Computed properties of Ta2NbRu3 (P4/mmm)

The starting structure is that of TaRu (Pm-3m), with 1/3 of the Ta replaced by Nb in one ordered arrangement.

Quantum ESPRESSO relaxed the cell in PBE, with PseudoDojo 0.4.1 norm-conserving PBE pseudopotentials, cutoffs of 80 Ry for the orbitals and 320 Ry for the density, and Gaussian smearing of 0.1 eV. A copy was also relaxed with the machine-learned potential SevenNet-l3i5.

Computing times, on virtual CPUs of a shared server
Method | k-points | One run
PBE (Quantum ESPRESSO) | 12×12×4 | 2.5 min on 8 CPUs
SevenNet-l3i5 | n/a | under 1 s on 1 CPU
One run is the wall time to compute the 6-atom cell from scratch, at fixed geometry with those k-points, plus any analysis of its bands, orbitals and charges, which differs between methods.

The density of states is a broadened average over interpolated bands, and can be 20% or more from the value at the Fermi level itself.

Method | Formation energy (eV/atom) | Volume per atom (Å³) | Density of states at E_F (states/eV per atom) | Highest phonon at Γ (cm⁻¹)
PBE | −0.297 | 16.11 | 0.74 | n/a
SevenNet-l3i5 | −0.268 | 16.15 | n/a | 148

It has no band gap in PBE, and the states at the Fermi level are mainly Ru d and Ta d.

At 0 K, PBE in the program GPAW finds no imaginary vibration at the zone centre, though SevenNet-l3i5 finds it unstable, with imaginary vibration at the zone centre (down to 84i cm⁻¹).

{"space_group": "P4/mmm (No. 123)", "abc_angstrom": [3.075, 3.075, 10.228], "angles": [90, 90, 90], "sites": [["Nb", "1d", 0.5, 0.5, 0.5], ["Ru", "1a", 0, 0, 0], ["Ru", "2g", 0, 0, 0.3149], ["Ta", "2h", 0.5, 0.5, 0.1657]]}